Relaxed structures from a DFT study of Re on Si's site in SiC (F-43m)

They can include metastable forms and reference structures, such as a clean host or a free molecule. Learned potentials proposed many of the starting structures, and made any amorphous part.

A periodic cell (C36ReSi35, charge +3), relaxed in r2SCAN:
72
Lattice="0 -4.3567 8.7134 8.7134 0 4.3567 -4.3567 8.7134 0" pbc="T T T"
Re 0.004 0.004 0.003
C 1.112 1.114 1.107
C -1.089 3.273 1.09
Si 2.226 -0.04 2.223
Si -0.042 2.221 2.224
Si -2.18 4.356 2.195
Si 0.004 6.518 2.176
C 1.091 -1.088 3.275
C -1.096 1.091 3.275
C 3.269 1.095 3.27
C 1.094 3.266 3.271
C -1.086 5.444 3.269
C 3.267 5.435 3.263
C 1.085 7.623 3.266
Si 2.138 6.49 4.313
Si 0.005 0.009 4.363
Si 4.352 -0.002 4.36
Si 2.178 2.179 4.365
Si 6.488 2.224 4.401
Si -0.001 4.356 4.352
Si 4.351 4.35 4.363
Si -2.162 6.538 4.36
C 3.27 -1.087 5.446
C 1.088 1.091 5.444
C 5.436 1.09 5.446
C -1.088 3.261 5.44
C 3.267 3.268 5.443
C -3.267 5.445 5.44
C 5.446 5.438 5.448
C 1.095 5.448 5.451
C 3.256 7.606 5.466
Si 4.362 -2.169 6.525
Si 0.042 -2.129 6.489
Si 2.187 0.015 6.524
Si 0.008 2.18 6.533
Si 4.344 2.189 6.542
Si -2.136 4.397 6.492
Si 2.181 4.35 6.534
Si 6.489 0.042 6.577
Si 4.398 6.491 6.583
C 1.091 -1.078 7.62
C 5.441 -1.096 7.627
C -1.087 1.088 7.618
C 3.268 1.088 7.624
C -3.248 3.247 7.613
C 1.089 3.269 7.62
C 5.442 3.267 7.625
C -1.081 5.448 7.621
C 3.261 5.444 7.628
Si 6.536 -2.178 8.714
Si 2.224 -2.131 8.668
Si 0.005 0.005 8.716
Si 4.348 0.003 8.709
Si 2.169 2.171 8.699
Si 6.523 2.188 8.719
Si 0.008 4.352 8.705
Si 4.36 4.353 8.709
Si -2.132 2.131 8.756
C 5.444 -3.262 9.802
C 3.274 -1.09 9.807
C 7.618 -1.084 9.8
C 1.091 1.085 9.8
C 5.45 1.089 9.808
C -1.081 3.266 9.802
C 3.265 3.266 9.794
Si 4.312 2.134 10.848
Si 2.134 4.314 10.845
Si 4.358 -2.18 10.894
Si 2.17 -0.008 10.883
Si 6.536 0.001 10.896
C 7.611 -3.249 11.964
C 5.444 -1.088 11.977

A periodic cell (C36ReSi35, charge +1, atomic moments summing to 1.8 μB), relaxed in r2SCAN:
72
Lattice="0 -4.3567 8.7134 8.7134 0 4.3567 -4.3567 8.7134 0" pbc="T T T"
C 1.147 1.148 1.144
C -1.089 3.271 1.091
Si 2.211 -0.014 2.208
Si -0.012 2.209 2.205
Si -2.178 4.356 2.187
Si 2.177 4.354 2.177
Si 0.002 6.527 2.178
C 1.093 -1.089 3.272
C -1.091 1.094 3.267
C 3.28 1.094 3.279
C 1.094 3.277 3.278
C -1.088 5.445 3.269
C 3.264 5.442 3.268
C 1.085 7.622 3.267
Si 2.149 6.507 4.341
Si 0.002 0.01 4.353
Si 4.361 0.001 4.364
Si -2.181 2.182 4.358
Si 2.181 2.182 4.362
Si 6.507 2.209 4.373
Si 0.001 4.357 4.357
Si 4.351 4.361 4.361
Si -2.171 6.537 4.358
C 3.27 -1.089 5.446
C 1.091 1.09 5.442
C 5.443 1.093 5.449
C -1.082 3.26 5.434
C 3.268 3.271 5.447
C -3.268 5.446 5.441
C 1.083 5.44 5.453
C 5.447 5.441 5.45
C 3.218 7.575 5.498
Si 4.358 -2.175 6.532
Si 0.017 -2.147 6.505
Si 2.183 0.007 6.53
Si 0.005 2.176 6.532
Si 4.351 2.184 6.539
Si -2.154 4.372 6.505
Si 2.178 4.353 6.537
Si 6.508 0.019 6.561
Si 4.375 6.507 6.568
C 1.095 -1.087 7.619
C 5.434 -1.094 7.63
C -1.077 1.077 7.62
C 3.267 1.09 7.623
C -3.216 3.213 7.574
C 1.086 3.265 7.623
C 5.445 3.266 7.627
C -1.09 5.446 7.618
C 3.264 5.434 7.637
Re 0.007 -4.356 8.715
Si 6.532 -2.178 8.713
Si 2.208 -2.149 8.696
Si 0.007 -0.004 8.714
Si 4.354 0.002 8.711
Si -2.148 2.146 8.731
Si 2.174 2.174 8.708
Si 4.357 4.35 8.717
Si -0.003 4.354 8.705
C 5.432 -3.265 9.793
C 3.278 -1.079 9.805
C 7.62 -1.077 9.788
C 1.091 1.085 9.802
C 5.449 1.082 9.794
C -1.086 3.263 9.803
C 3.264 3.262 9.801
Si 4.357 -2.175 10.893
Si 6.535 0.002 10.89
Si 4.337 2.147 10.863
Si 2.149 4.34 10.863
C 7.572 -3.214 11.929
C 5.436 -1.076 11.979

A periodic cell (C36ReSi35, charge -1), relaxed in r2SCAN:
72
Lattice="0 -4.3567 8.7134 8.7134 0 4.3567 -4.3567 8.7134 0" pbc="T T T"
C -1.103 3.27 1.087
C 1.16 1.182 1.156
Si 2.185 0.009 2.2
Si 0.001 2.2 2.177
Si -2.19 4.354 2.181
Si 2.174 4.353 2.175
Si -0.009 6.531 2.177
C -1.096 1.092 3.248
C 1.088 -1.091 3.266
C 3.289 1.091 3.286
C 1.091 3.277 3.271
C -1.1 5.442 3.265
C 3.251 5.449 3.268
C 1.073 7.616 3.261
Si -0.01 0.005 4.335
Si 6.516 2.189 4.343
Si -0.004 4.346 4.347
Si 4.366 0.001 4.363
Si 2.178 2.181 4.352
Si 4.339 4.369 4.355
Si -2.19 6.536 4.352
Si 2.134 6.527 4.359
C 3.264 -1.094 5.44
C 1.086 1.085 5.431
C -1.082 3.253 5.416
C 3.259 3.271 5.448
C -3.279 5.443 5.439
C 1.063 5.418 5.447
C 5.438 1.097 5.451
C 5.434 5.445 5.453
C 3.175 7.551 5.505
Si -0.02 -2.169 6.528
Si 2.171 -0.003 6.523
Si 6.508 -0.007 6.534
Si -0.005 2.167 6.522
Si 4.347 2.18 6.534
Si 2.163 4.349 6.538
Si -2.164 4.353 6.488
Si -0.008 6.528 6.529
Si 4.339 6.524 6.562
C -3.168 3.151 7.507
C 1.09 -1.092 7.607
C 5.423 -1.102 7.621
C -1.071 1.054 7.611
C 3.256 1.088 7.618
C 1.069 3.255 7.62
C 5.435 3.263 7.627
C -1.111 5.441 7.611
C 3.254 5.412 7.645
Si 6.521 -2.185 8.706
Si 2.179 -2.15 8.708
Si 0.003 -0.023 8.706
Si 4.351 -0.01 8.7
Si -2.145 2.128 8.717
Si 2.163 2.174 8.709
Si 6.53 2.172 8.7
Re -4.267 4.265 8.695
Si 4.344 4.343 8.726
Si -0.024 4.353 8.701
C 5.416 -3.272 9.78
C 3.278 -1.075 9.798
C 7.613 -1.079 9.771
C 1.078 1.08 9.798
C 5.442 1.066 9.771
C -1.102 3.258 9.802
C 3.251 3.254 9.806
Si 4.342 2.14 10.848
Si 4.354 -2.174 10.888
Si 6.528 -0.009 10.878
Si 2.154 4.364 10.892
C 7.552 -3.208 11.939
C 5.423 -1.067 11.976

A periodic cell (C36ReSi35, charge -1, atomic moments summing to 1.3 μB), relaxed in r2SCAN:
72
Lattice="0 -4.3567 8.7134 8.7134 0 4.3567 -4.3567 8.7134 0" pbc="T T T"
C 1.173 1.156 1.143
C -1.09 3.271 1.091
Si 2.207 0.008 2.195
Si 0.011 2.193 2.175
Si -2.177 4.358 2.183
Si 0.001 6.534 2.178
C 1.098 -1.089 3.268
C -1.084 1.096 3.261
C 3.29 1.096 3.291
C 1.097 3.277 3.273
C -1.089 5.446 3.268
C 3.261 5.455 3.27
C 1.077 7.622 3.267
Si 0.003 0.008 4.347
Si 0.004 4.352 4.35
Si 4.366 0.007 4.369
Si -2.171 2.18 4.354
Si 2.185 2.186 4.358
Si 6.522 2.2 4.358
Si 4.351 4.375 4.359
Si -2.175 6.538 4.359
Si 2.137 6.518 4.353
Re 4.365 8.626 4.356
C 3.272 -1.089 5.448
C 1.096 1.089 5.438
C -1.074 3.262 5.424
C -3.267 5.448 5.447
C 5.442 1.102 5.455
C 3.267 3.28 5.45
C 1.072 5.431 5.451
C 5.449 5.452 5.452
C 3.158 7.556 5.53
Si -0.005 -2.166 6.533
Si 4.357 -2.177 6.538
Si 2.179 0.003 6.532
Si 0.005 2.173 6.528
Si 4.352 2.188 6.538
Si -2.147 4.366 6.507
Si 2.174 4.358 6.539
Si 6.504 0.016 6.559
Si 4.36 6.518 6.565
C -3.154 3.186 7.539
C 1.097 -1.093 7.619
C 5.426 -1.087 7.638
C -1.066 1.065 7.619
C 3.263 1.093 7.623
C 1.083 3.263 7.622
C 5.445 3.27 7.631
C -1.09 5.449 7.616
C 3.262 5.431 7.644
Si 2.192 -2.163 8.714
Si 6.525 -2.176 8.715
Si 0.011 -0.013 8.712
Si 4.352 0.004 8.714
Si -2.137 2.152 8.718
Si 2.172 2.177 8.713
Si -0.01 4.36 8.702
Si 4.355 4.354 8.727
C 5.421 -3.262 9.782
C 3.277 -1.071 9.805
C 7.622 -1.08 9.785
C 1.089 1.085 9.803
C 5.451 1.082 9.785
C -1.08 3.262 9.803
C 3.26 3.262 9.807
Si 4.356 -2.169 10.893
Si 2.181 0.003 10.891
Si 6.536 0.003 10.887
Si 4.353 2.157 10.866
Si 2.148 4.363 10.878
C 7.541 -3.206 11.928
C 5.432 -1.063 11.98

A periodic cell (C36ReSi35, charge -3), relaxed in r2SCAN:
72
Lattice="0 -4.3567 8.7134 8.7134 0 4.3567 -4.3567 8.7134 0" pbc="T T T"
C 1.159 1.164 1.147
C -1.093 3.272 1.097
Si 2.186 0.022 2.179
Si 0.02 2.185 2.174
Si -2.181 4.364 2.183
Si -0.001 6.537 2.183
C 1.101 -1.083 3.27
C -1.084 1.096 3.257
C 3.288 1.097 3.289
C 1.099 3.285 3.275
C -1.092 5.448 3.272
C 3.255 5.457 3.277
C 1.073 7.624 3.274
Si 0.001 0.013 4.343
Si 4.364 0.012 4.374
Si -2.169 2.174 4.352
Si 2.185 2.185 4.358
Si 6.524 2.197 4.358
Si 0.002 4.354 4.354
Si 4.35 4.383 4.364
Si -2.181 6.537 4.362
Si 2.141 6.532 4.374
C 3.269 -1.089 5.45
C 1.094 1.09 5.437
C -1.075 3.257 5.419
C 5.443 1.101 5.456
C 3.267 3.281 5.452
C -3.27 5.448 5.453
C 1.065 5.42 5.453
C 5.446 5.455 5.458
C 3.17 7.553 5.525
Si -0.01 -2.162 6.539
Si 2.178 0.006 6.531
Si 6.527 0.003 6.538
Si -0.001 2.167 6.529
Si 4.354 2.185 6.537
Si -2.146 4.362 6.515
Si 2.171 4.358 6.541
Si 0 6.53 6.535
Si 4.349 6.54 6.562
C -3.121 3.154 7.525
C 1.104 -1.091 7.621
C 5.428 -1.089 7.629
C -1.061 1.053 7.623
C 3.263 1.096 7.623
C 1.079 3.258 7.625
C 5.444 3.27 7.635
C -1.088 5.447 7.618
C 3.262 5.423 7.644
Si 2.185 -2.177 8.727
Si 6.526 -2.178 8.711
Si 0.014 -0.017 8.718
Si 4.356 0.004 8.709
Si -2.131 2.149 8.723
Si 2.171 2.174 8.721
Si -0.013 4.363 8.706
Si 4.351 4.357 8.733
C 5.423 -3.263 9.781
C 3.281 -1.066 9.802
C 7.622 -1.077 9.775
C 1.086 1.085 9.808
C 5.455 1.073 9.778
C -1.079 3.264 9.808
C 3.255 3.264 9.817
Si 4.354 -2.171 10.889
Si 2.183 0.009 10.893
Si 6.538 0 10.887
Si 4.352 2.142 10.86
Si 2.149 4.374 10.899
C 7.53 -3.181 11.926
C 5.429 -1.058 11.982
Re 4.39 4.266 12.996

A periodic cell (C36ReSi35, charge -3, atomic moments summing to 1.5 μB), relaxed in r2SCAN:
72
Lattice="0 -4.3567 8.7134 8.7134 0 4.3567 -4.3567 8.7134 0" pbc="T T T"
C -1.093 3.274 1.094
C 1.184 1.174 1.169
Si 2.192 0.005 2.185
Si 0.006 2.185 2.167
Si -2.179 4.357 2.181
Si 2.183 4.354 2.181
Si -0.003 6.536 2.18
C 1.096 -1.088 3.273
C -1.086 1.097 3.264
C 3.287 1.093 3.291
C 1.092 3.278 3.273
C -1.092 5.445 3.27
C 3.259 5.447 3.27
C 1.07 7.617 3.272
Si -0.003 0.006 4.348
Si 4.364 0.003 4.37
Si -2.174 2.176 4.356
Si 2.187 2.191 4.356
Si 6.528 2.191 4.36
Si 0.003 4.353 4.352
Si 4.347 4.373 4.36
Si -2.18 6.54 4.36
Si 2.163 6.54 4.356
C 3.269 -1.091 5.449
C 1.094 1.091 5.436
C -1.074 3.261 5.421
C -3.267 5.446 5.447
C 1.073 5.432 5.445
C 5.436 1.1 5.457
C 3.265 3.28 5.454
C 5.449 5.448 5.453
C 3.155 7.562 5.526
Si -0.016 -2.169 6.538
Si 4.361 -2.175 6.535
Si 2.176 0 6.531
Si 6.518 0.009 6.542
Si 0 2.175 6.528
Si 4.349 2.19 6.539
Si -2.145 4.364 6.511
Si 2.176 4.364 6.538
Si 4.352 6.542 6.545
C -3.129 3.153 7.504
C 1.097 -1.092 7.618
C 5.428 -1.086 7.634
C -1.066 1.064 7.62
C 3.26 1.09 7.623
C 1.082 3.265 7.62
C 5.444 3.268 7.633
C 3.266 5.436 7.642
C -1.087 5.451 7.622
Si 2.186 -2.163 8.721
Si 6.528 -2.175 8.714
Si 0.006 -0.014 8.715
Si 4.351 0 8.714
Si -2.141 2.158 8.724
Si 2.173 2.18 8.712
Si -0.008 4.361 8.709
Si 4.348 4.355 8.725
C 5.433 -3.267 9.791
C 3.282 -1.073 9.807
C 7.617 -1.077 9.785
C 1.09 1.083 9.805
C 5.44 1.079 9.784
C -1.074 3.262 9.805
C 3.258 3.259 9.798
Si 4.357 -2.172 10.897
Si 6.533 0.004 10.889
Si 4.344 2.168 10.878
Si 2.167 4.353 10.903
C 7.527 -3.192 11.928
C 5.434 -1.064 11.982
Re 4.405 4.269 13.037

A periodic cell (C36ReSi35, charge -2, atomic moments summing to 0.8 μB), relaxed in r2SCAN:
72
Lattice="0 -4.3567 8.7134 8.7134 0 4.3567 -4.3567 8.7134 0" pbc="T T T"
C 1.17 1.173 1.144
C -1.105 3.268 1.082
Si 2.184 0.007 2.182
Si 0.001 2.194 2.165
Si -2.193 4.355 2.174
Si -0.012 6.533 2.171
C -1.095 1.092 3.246
C 1.085 -1.089 3.261
C 3.278 1.093 3.283
C 1.087 3.278 3.264
C -1.103 5.443 3.261
C 3.247 5.455 3.265
C 1.061 7.619 3.259
Si -0.011 0.005 4.337
Si 2.175 2.185 4.35
Si 6.509 2.19 4.345
Si -0.006 4.348 4.343
Si 4.355 0.004 4.362
Si 4.339 4.376 4.352
Si -2.192 6.536 4.351
Si 2.126 6.53 4.354
C 3.259 -1.093 5.44
C 1.084 1.088 5.429
C 5.428 1.099 5.447
C -1.083 3.257 5.412
C 3.256 3.277 5.443
C -3.281 5.444 5.44
C 1.062 5.422 5.442
C 5.436 5.448 5.448
C 3.147 7.558 5.501
Si -0.024 -2.176 6.534
Si 2.166 -0.001 6.522
Si 6.501 0.004 6.529
Si -0.007 2.171 6.52
Si 4.343 2.185 6.529
Si -2.159 4.361 6.496
Si 2.163 4.355 6.532
Si -0.007 6.533 6.526
Si 4.34 6.535 6.544
C -3.146 3.159 7.51
C 1.088 -1.095 7.609
C 5.422 -1.093 7.624
C -1.072 1.059 7.612
C 3.252 1.091 7.615
C 1.072 3.259 7.616
C 5.434 3.266 7.625
C -1.1 5.446 7.609
C 3.255 5.426 7.635
Si 2.18 -2.16 8.707
Si 6.52 -2.181 8.706
Si 0 -0.019 8.706
Si 4.348 -0.001 8.701
Si -2.147 2.144 8.716
Si 2.162 2.175 8.709
Si 6.533 2.174 8.699
Re -4.291 4.261 8.69
Si -0.019 4.359 8.698
Si 4.341 4.351 8.72
C 5.417 -3.265 9.777
C 3.275 -1.071 9.794
C 7.612 -1.081 9.775
C 1.077 1.081 9.796
C 5.444 1.073 9.772
C -1.09 3.259 9.796
C 3.249 3.26 9.804
Si 4.348 -2.173 10.886
Si 2.173 0.001 10.882
Si 6.527 -0.002 10.88
Si 4.344 2.147 10.852
Si 2.144 4.366 10.889
C 7.525 -3.209 11.939
C 5.421 -1.061 11.972

A periodic cell (C36ReSi35, charge -2, atomic moments summing to 1.8 μB), relaxed in r2SCAN:
72
Lattice="0 -4.3567 8.7134 8.7134 0 4.3567 -4.3567 8.7134 0" pbc="T T T"
C -1.095 3.261 1.085
C 1.165 1.162 1.167
Si 2.185 -0.007 2.182
Si 0.005 2.187 2.179
Si -2.185 4.348 2.172
Si -0.005 6.528 2.171
C 1.094 -1.094 3.277
C -1.096 1.094 3.262
C 3.283 1.083 3.281
C 1.093 3.277 3.274
C -1.095 5.439 3.259
C 3.255 5.451 3.264
C 1.073 7.617 3.259
Si -0.005 0.004 4.342
Si 2.178 2.176 4.349
Si 6.528 2.182 4.343
Si 0 4.351 4.346
Si 4.365 0 4.361
Si 4.348 4.365 4.351
Si -2.184 6.532 4.352
Si 2.14 6.525 4.352
Re 4.377 8.611 4.377
C 3.268 -1.094 5.441
C 1.087 1.084 5.434
C 5.438 1.095 5.448
C -1.076 3.26 5.418
C 3.259 3.272 5.443
C -3.275 5.444 5.429
C 1.068 5.428 5.446
C 5.439 5.439 5.447
C 3.148 7.544 5.556
Si -0.014 -2.181 6.526
Si 2.171 -0.004 6.525
Si -0.006 2.167 6.524
Si 4.349 2.182 6.529
Si -2.169 4.36 6.496
Si 2.169 4.354 6.535
Si -0.003 6.533 6.533
Si 6.499 0.009 6.557
Si 4.362 6.527 6.555
C -3.167 3.181 7.505
C 1.088 -1.099 7.609
C 5.417 -1.094 7.637
C -1.08 1.065 7.62
C 3.258 1.086 7.615
C 1.074 3.257 7.614
C 5.439 3.262 7.624
C -1.101 5.442 7.605
C 3.261 5.423 7.634
Si 2.17 -2.177 8.709
Si 6.523 -2.183 8.709
Si 0.003 -0.019 8.705
Si 4.344 -0.004 8.713
Si -2.171 2.164 8.714
Si 2.163 2.171 8.703
Si 6.53 2.176 8.71
Si 4.348 4.346 8.718
Si -0.02 4.355 8.695
C 5.411 -3.27 9.773
C 3.265 -1.081 9.797
C 7.616 -1.081 9.78
C 1.082 1.078 9.795
C 5.441 1.072 9.782
C -1.084 3.255 9.795
C 3.247 3.255 9.791
Si 4.347 -2.18 10.885
Si 2.173 -0.001 10.887
Si 6.528 -0.004 10.885
Si 4.344 2.16 10.855
Si 2.15 4.362 10.872
C 7.54 -3.215 11.894
C 5.427 -1.077 11.973

A periodic cell (C36ReSi35, atomic moments summing to 1 μB), relaxed in r2SCAN:
72
Lattice="0 -4.3567 8.7134 8.7134 0 4.3567 -4.3567 8.7134 0" pbc="T T T"
C -1.09 3.272 1.095
C 1.147 1.155 1.155
Si 2.206 0.004 2.21
Si 0.005 2.203 2.191
Si -2.179 4.356 2.186
Si 2.176 4.353 2.182
Si -0.001 6.532 2.182
C 1.095 -1.091 3.274
C -1.088 1.097 3.265
C 3.29 1.092 3.294
C 1.095 3.276 3.284
C -1.091 5.445 3.271
C 3.261 5.446 3.272
C 1.084 7.619 3.272
Si 0 0.008 4.349
Si 4.368 0.002 4.372
Si -2.177 2.179 4.356
Si 2.183 2.182 4.364
Si 6.526 2.201 4.36
Si 0.002 4.354 4.356
Si 4.35 4.364 4.361
Si -2.175 6.538 4.361
Si 2.144 6.512 4.356
Re 4.367 8.63 4.359
C 1.092 1.088 5.443
C -1.076 3.259 5.428
C -3.271 5.449 5.446
C 3.27 -1.09 5.451
C 5.448 1.098 5.455
C 3.267 3.274 5.454
C 1.073 5.434 5.457
C 5.444 5.447 5.454
C 3.182 7.555 5.537
Si -0.003 -2.154 6.525
Si 4.351 -2.178 6.541
Si 2.18 0.003 6.535
Si 0.002 2.172 6.531
Si 4.353 2.185 6.54
Si -2.151 4.365 6.499
Si 2.172 4.353 6.544
Si 6.502 0.011 6.569
Si 4.362 6.507 6.579
C -3.184 3.186 7.537
C 1.095 -1.09 7.621
C 5.423 -1.094 7.638
C -1.073 1.067 7.62
C 3.264 1.092 7.624
C 1.078 3.262 7.625
C 5.443 3.268 7.631
C -1.103 5.446 7.622
C 3.258 5.425 7.649
Si 2.183 -2.158 8.718
Si 6.523 -2.18 8.716
Si 0.008 -0.013 8.715
Si 4.349 -0.002 8.715
Si -2.146 2.145 8.721
Si 2.169 2.175 8.713
Si 4.353 4.349 8.727
Si -0.015 4.355 8.707
C 5.418 -3.267 9.787
C 3.274 -1.078 9.807
C 7.618 -1.078 9.782
C 1.087 1.084 9.806
C 5.447 1.077 9.787
C -1.093 3.261 9.806
C 3.258 3.258 9.806
Si 4.353 -2.174 10.895
Si 6.533 -0.003 10.888
Si 4.343 2.146 10.86
Si 2.148 4.356 10.875
C 7.564 -3.209 11.92
C 5.432 -1.076 11.981

A periodic cell (C36ReSi35, atomic moments summing to 2.2 μB), relaxed in r2SCAN:
72
Lattice="0 -4.3567 8.7134 8.7134 0 4.3567 -4.3567 8.7134 0" pbc="T T T"
C -1.091 3.266 1.09
C 1.188 1.152 1.151
Si 2.219 -0.009 2.2
Si -0.002 2.198 2.196
Si -2.179 4.356 2.185
Si 0.001 6.525 2.178
C 1.096 -1.089 3.265
C -1.09 1.093 3.262
C 3.284 1.095 3.285
C 1.096 3.278 3.274
C -1.09 5.443 3.268
C 3.26 5.451 3.27
C 1.076 7.619 3.267
Si 0.003 0.008 4.349
Si 2.143 6.513 4.349
Si 4.361 0.002 4.368
Si -2.176 2.181 4.356
Si 2.183 2.184 4.36
Si 6.5 2.204 4.37
Si 0.001 4.354 4.353
Si 4.35 4.371 4.36
Si -2.173 6.534 4.357
C 3.269 -1.091 5.447
C 1.094 1.088 5.439
C -1.078 3.261 5.43
C 3.267 3.276 5.448
C -3.265 5.443 5.445
C 1.078 5.433 5.449
C 5.435 1.097 5.454
C 5.451 5.447 5.451
C 3.177 7.565 5.508
Si 0.008 -2.16 6.513
Si 4.362 -2.176 6.534
Si 2.181 0.003 6.531
Si 0.004 2.172 6.53
Si 4.348 2.186 6.54
Si -2.148 4.366 6.514
Si 2.174 4.355 6.538
Si 6.505 0.017 6.554
Si 4.365 6.513 6.56
C 1.097 -1.096 7.62
C 5.431 -1.088 7.635
C -1.071 1.07 7.62
C 3.263 1.09 7.624
C -3.175 3.202 7.565
C 1.086 3.261 7.622
C 5.443 3.267 7.629
C -1.08 5.446 7.615
C 3.263 5.434 7.638
Re 0.002 -4.352 8.714
Si 2.214 -2.161 8.701
Si 6.529 -2.176 8.712
Si 0.009 -0.01 8.713
Si 4.354 0.007 8.714
Si -2.142 2.15 8.723
Si 2.173 2.172 8.711
Si -0.003 4.355 8.702
Si 4.355 4.352 8.722
C 5.429 -3.263 9.787
C 3.277 -1.071 9.805
C 7.623 -1.078 9.787
C 1.089 1.082 9.802
C 5.452 1.086 9.792
C -1.077 3.26 9.803
C 3.26 3.261 9.807
Si 4.357 -2.171 10.892
Si 2.18 0.003 10.891
Si 6.537 0.004 10.889
Si 4.348 2.154 10.873
Si 2.139 4.346 10.87
C 7.529 -3.206 11.92
C 5.434 -1.065 11.98

A periodic cell (C36ReSi35, charge +2, atomic moments summing to 0.9 μB), relaxed in r2SCAN:
72
Lattice="0 -4.3567 8.7134 8.7134 0 4.3567 -4.3567 8.7134 0" pbc="T T T"
C 1.14 1.109 1.126
C -1.089 3.274 1.085
Si 2.222 -0.028 2.219
Si -0.028 2.214 2.206
Si -2.181 4.359 2.186
Si 0 6.523 2.174
C 1.087 -1.088 3.271
C -1.093 1.098 3.272
C 3.277 1.095 3.275
C 1.096 3.269 3.268
C -1.092 5.446 3.266
C 3.268 5.442 3.264
C 1.081 7.622 3.264
Si -0.001 4.359 4.346
Si 2.146 6.504 4.324
Si 0.002 0.01 4.358
Si 4.356 0.002 4.361
Si -2.184 2.192 4.357
Si 2.18 2.18 4.361
Si 6.499 2.217 4.381
Si 4.35 4.355 4.359
Si -2.172 6.54 4.356
C 3.267 -1.086 5.443
C 1.087 1.092 5.441
C 5.437 1.098 5.446
C -1.082 3.267 5.432
C 3.264 3.273 5.443
C 5.441 5.443 5.444
C -3.274 5.451 5.437
C 1.09 5.45 5.448
C 3.222 7.618 5.485
Si 4.357 -2.166 6.528
Si 0.024 -2.14 6.501
Si 2.181 0.012 6.525
Si 0.006 2.183 6.53
Si 4.345 2.191 6.537
Si -2.143 4.392 6.489
Si 2.176 4.355 6.532
Si 6.492 0.039 6.574
Si 4.383 6.506 6.566
C 1.087 -1.082 7.619
C 5.431 -1.087 7.631
C -1.086 1.088 7.616
C 3.264 1.092 7.619
C -3.219 3.257 7.586
C 1.086 3.271 7.619
C 5.441 3.271 7.623
C 3.257 5.448 7.625
C -1.088 5.453 7.616
Re 0.002 -4.351 8.71
Si 6.528 -2.174 8.712
Si 2.209 -2.139 8.681
Si 0.004 0.006 8.713
Si 4.345 0.008 8.709
Si -2.147 2.144 8.74
Si 2.17 2.175 8.7
Si -0.003 4.356 8.701
Si 4.355 4.357 8.707
C 5.431 -3.263 9.789
C 3.273 -1.084 9.805
C 7.615 -1.082 9.796
C 1.091 1.087 9.799
C 5.449 1.096 9.804
C -1.084 3.264 9.799
C 3.262 3.266 9.793
Si 2.133 4.328 10.846
Si 4.356 -2.178 10.891
Si 2.174 -0.003 10.884
Si 6.534 0.005 10.892
Si 4.323 2.151 10.858
C 7.573 -3.252 11.938
C 5.439 -1.081 11.974
